Relaxed structures: In7As6Sb

One point defect at a time was put into In7As6Sb: As vacancy (site 3 of 6); In vacancy (site 1 of 7); In vacancy (site 6 of 7). The perfect cell has 28 atoms. Its lattice was held, and the atoms relaxed.

In7As6Sb (P1), relaxed in r2SCAN:
28
Lattice="0 -8.7356 0 9.5034 -2.1839 0.0033 -3.9981 -4.3678 9.9163" pbc="T T T"
In 4.995 -8.735 1.035
In 4.995 -4.367 1.035
As 3.517 -6.552 1.351
As 3.517 -2.184 1.351
In 8.39 -10.919 2.397
In 8.39 -6.551 2.397
As 6.94 -8.736 2.829
As 6.94 -4.368 2.829
In 2.672 -10.919 3.85
In 2.672 -6.551 3.85
Sb 0.99 -8.736 4.255
Sb 0.99 -4.368 4.255
In 6.059 -8.736 5.34
In 6.059 -4.368 5.34
As 4.582 -10.92 5.675
As 4.582 -6.552 5.675
In -0.031 -8.736 6.869
In -0.031 -4.368 6.869
As -1.515 -10.92 7.162
As -1.515 -6.552 7.162
In 3.501 -10.919 8.104
In 3.501 -6.551 8.104
As 2.038 -13.104 8.514
As 2.038 -8.736 8.514
In -2.556 -10.92 9.599
In -2.556 -6.552 9.599
As 5.46 -10.92 9.896
As 5.46 -6.552 9.896

In7As6Sb (P1), relaxed in PBEsol:
28
Lattice="0 -8.7047 0 9.4599 -2.1762 0.0041 -3.9789 -4.3524 9.8758" pbc="T T T"
In 4.973 -8.704 1.033
In 4.973 -4.352 1.033
As 3.501 -6.529 1.345
As 3.501 -2.176 1.345
In 8.352 -10.88 2.388
In 8.352 -6.528 2.388
As 6.91 -8.705 2.82
As 6.91 -4.353 2.82
In 2.658 -10.88 3.834
In 2.658 -6.528 3.834
Sb 0.985 -8.705 4.238
Sb 0.985 -4.352 4.238
In 6.032 -8.705 5.321
In 6.032 -4.352 5.321
As 4.561 -10.882 5.651
As 4.561 -6.529 5.651
In -0.029 -8.705 6.842
In -0.029 -4.352 6.842
As -1.506 -10.881 7.133
As -1.506 -6.529 7.133
In 3.485 -10.88 8.069
In 3.485 -6.528 8.069
As 2.031 -13.057 8.481
As 2.031 -8.705 8.481
In -2.545 -10.881 9.56
In -2.545 -6.529 9.56
As 5.435 -10.882 9.855
As 5.435 -6.529 9.855

A neutral As vacancy (site 3 of 6) in In7As6Sb (P1), 28-atom cell, relaxed in r2SCAN:
27
Lattice="0 -8.7356 0 9.5034 -2.1839 0.0033 -3.9981 -4.3678 9.9163" pbc="T T T"
As 0.04 -4.39 0.026
In 4.928 -4.384 1.075
In 5.631 -8.744 1.293
As 3.684 -6.71 1.341
As 3.679 -2.051 1.369
In 8.034 -10.705 2.266
In 8.1 -6.748 2.31
As 6.945 -4.367 2.78
In 2.495 -10.879 3.728
In 2.614 -6.583 3.753
Sb 0.781 -8.669 4.112
Sb 0.871 -4.415 4.138
In 6.085 -4.345 5.282
As 4.481 -10.94 5.593
As 4.537 -6.513 5.61
In 5.889 -8.741 5.784
In 0.029 -8.765 6.819
In 0.015 -4.338 6.837
As -1.508 -10.915 7.141
As -1.444 -6.557 7.23
In 3.577 -10.923 8.125
In 3.518 -6.549 8.09
As 2.088 -13.094 8.531
As 2.058 -8.746 8.531
In -2.464 -10.971 9.619
In -2.486 -6.517 9.718
As 5.46 -6.544 9.906

A neutral As vacancy (site 3 of 6) in In7As6Sb (P1), 28-atom cell, relaxed in PBEsol:
27
Lattice="0 -8.7047 0 9.4599 -2.1762 0.0041 -3.9789 -4.3524 9.8758" pbc="T T T"
As 0.04 -4.382 0.047
As 9.411 -2.165 0.005
In 4.915 -4.369 1.085
In 5.602 -8.712 1.287
As 3.674 -6.692 1.333
As 3.669 -2.038 1.359
In 7.975 -10.631 2.264
In 8.037 -6.765 2.314
As 6.94 -4.352 2.767
In 2.471 -10.836 3.706
In 2.603 -6.56 3.738
Sb 0.764 -8.632 4.091
Sb 0.859 -4.403 4.112
In 6.057 -4.325 5.251
As 4.452 -10.902 5.562
As 4.517 -6.485 5.584
In 5.874 -8.711 5.733
In 0.038 -8.734 6.795
In 0.016 -4.324 6.808
As -1.499 -10.874 7.108
As -1.434 -6.537 7.206
In 3.576 -10.88 8.094
In 3.51 -6.53 8.056
As 2.086 -13.046 8.496
As 2.056 -8.717 8.507
In -2.45 -10.934 9.576
In -2.483 -6.495 9.683

A neutral In vacancy (site 1 of 7) in In7As6Sb (P1), 28-atom cell, relaxed in r2SCAN:
27
Lattice="0 -8.7356 0 9.5034 -2.1839 0.0033 -3.9981 -4.3678 9.9163" pbc="T T T"
As 0.01 -8.731 0.029
As -0.012 -4.35 0.261
In 5.121 -8.716 1.09
In 5.175 -4.423 1.136
As 3.573 -6.552 1.363
As 3.625 -2.215 1.412
In 8.323 -10.926 2.445
As 7.165 -8.576 2.837
As 7.227 -4.559 2.889
In 2.539 -11.061 3.842
In 2.563 -6.422 3.803
Sb 0.377 -4.378 3.767
Sb 0.985 -8.726 4.266
In 5.983 -8.742 5.222
In 6.084 -4.333 5.269
As 4.52 -6.492 5.638
As 4.498 -10.954 5.684
In -0.094 -4.364 6.717
In -0.027 -8.728 6.904
As -1.582 -6.564 7.124
As -1.533 -10.904 7.168
In 3.551 -6.538 8.131
In 3.582 -10.934 8.243
As 2.006 -13.105 8.443
As 2.081 -8.736 8.549
In -2.553 -10.861 9.634
In -2.504 -6.583 9.652

A neutral In vacancy (site 1 of 7) in In7As6Sb (P1), 28-atom cell, relaxed in PBEsol:
27
Lattice="0 -8.7047 0 9.4599 -2.1762 0.0041 -3.9789 -4.3524 9.8758" pbc="T T T"
As 0.025 -8.696 0.041
As -0.005 -4.318 0.331
In 5.12 -8.673 1.085
In 5.174 -4.415 1.127
As 3.567 -6.524 1.371
As 3.642 -2.21 1.434
In 8.29 -10.893 2.448
As 7.178 -8.516 2.841
As 7.235 -4.579 2.886
Sb 0.179 -4.378 3.598
In 2.488 -11.076 3.834
In 2.516 -6.356 3.79
Sb 0.995 -8.699 4.248
In 5.942 -8.713 5.2
In 6.065 -4.32 5.253
As 4.49 -6.462 5.607
As 4.469 -10.928 5.66
In -0.098 -4.347 6.643
In -0.021 -8.694 6.873
As -1.522 -10.862 7.148
As -1.579 -6.542 7.095
In 3.551 -6.508 8.102
In 3.583 -10.901 8.228
As 1.995 -13.06 8.392
As 2.089 -8.704 8.508
In -2.534 -10.81 9.614
In -2.462 -6.553 9.632

A neutral In vacancy (site 6 of 7) in In7As6Sb (P1), 28-atom cell, relaxed in r2SCAN:
27
Lattice="0 -8.7356 0 9.5034 -2.1839 0.0033 -3.9981 -4.3678 9.9163" pbc="T T T"
In 4.917 -8.678 1.065
In 4.966 -4.467 1.123
As 3.531 -2.213 1.385
As 3.375 -6.577 1.603
In 8.481 -10.876 2.475
In 8.489 -6.607 2.461
As 6.922 -8.735 2.837
As 7.029 -4.379 2.866
In 2.585 -10.916 3.876
Sb 1.277 -8.312 4.17
Sb 1.252 -4.75 4.198
In 5.932 -8.649 5.332
In 5.959 -4.448 5.342
As 4.298 -6.535 5.557
As 4.552 -10.92 5.675
In -0.016 -8.666 6.738
In 0.011 -4.39 6.745
As -1.468 -10.909 7.059
As -1.564 -6.516 7.126
In 3.469 -10.929 8.119
In 3.497 -6.563 8.103
As 1.991 -13.117 8.534
As 1.972 -8.746 8.529
In -2.45 -10.915 9.584
In -2.547 -6.558 9.611
As 5.485 -15.263 9.899
As 5.475 -10.944 9.89

A neutral In vacancy (site 6 of 7) in In7As6Sb (P1), 28-atom cell, relaxed in PBEsol:
27
Lattice="0 -8.7047 0 9.4599 -2.1762 0.0041 -3.9789 -4.3524 9.8758" pbc="T T T"
In 4.881 -8.622 1.085
In 4.948 -4.462 1.138
As 3.52 -2.205 1.391
As 3.319 -6.544 1.689
In -0.995 -8.663 2.467
In -0.973 -4.416 2.458
As 6.9 -8.703 2.834
As 7.022 -4.373 2.871
In 2.545 -10.884 3.87
Sb 1.318 -8.232 4.141
Sb 1.335 -4.823 4.165
In 5.873 -8.593 5.304
In 5.912 -4.444 5.325
As 4.18 -6.495 5.473
As 4.521 -10.877 5.652
In -0.022 -8.637 6.684
In 0.033 -4.38 6.685
As -1.46 -10.882 7.019
As -1.565 -6.483 7.073
In 3.446 -10.886 8.094
In 3.469 -6.536 8.057
As 1.969 -13.066 8.513
As 1.946 -8.714 8.499
In -2.413 -10.881 9.551
In -2.521 -6.529 9.567
As 5.458 -15.205 9.845
As 5.466 -10.906 9.846
